Crystal record: Pb2CuCdO4 (P4/mmm)

This crystal was modelled from Pb2CuHgO4 (P4/mmm; itself made from HgBa2CuO4 by substitution) by replacing Hg by Cd.

Method
PBE: plane-wave DFT, gave the structure
MACE-MPA-0: machine-learned potential, relaxed for itself
r2SCAN: meta-GGA DFT, relaxed for itself

Computing times, on virtual CPUs of a shared Intel Xeon (Granite Rapids) server
Method | k-points | One run
PBE | 10×10×4 | 2.1 min on 1 CPU
r2SCAN | 10×10×4 | 95 s on 1 CPU
MACE-MPA-0 | n/a | 1.4 s on 1 CPU
One run is the wall time to compute the 8-atom cell from scratch, at fixed geometry with those k-points, plus any analysis of its bands, orbitals and charges, which differs between methods.

A machine-learned potential finds that this structure, once disturbed, distorts and gains at least 155 meV per atom. The density of states is a broadened average over interpolated bands, and can be 20% or more from the value at the Fermi level itself.

Properties
Property | Method and value
Formation energy (eV/atom) | PBE gives −0.736, MACE-MPA-0 gives −0.888, r2SCAN gives −0.863
Volume per atom (Å³) | PBE gives 17.20, MACE-MPA-0 gives 17.03, r2SCAN gives 16.44
Density of states at E_F (states/eV per atom) | PBE gives 0.11, r2SCAN gives 0.10

It has no band gap in PBE, and the states at the Fermi level are mainly Cu d and O p.

Stability
At 0 K, PBE finds a vibration that is very soft or unstable.

Structure
The crystal is tetragonal (P4/mmm). Its primitive cell in extended XYZ format, in Å:
8
Lattice="3.8582 0 0 0 3.8582 0 0 0 9.2432" pbc="T T T"
O 0 0 7.256
O 0 0 1.987
O 0 1.929 4.622
O 1.929 0 4.622
Cu 0 0 4.622
Cd 0 0 0
Pb 1.929 1.929 6.398
Pb 1.929 1.929 2.845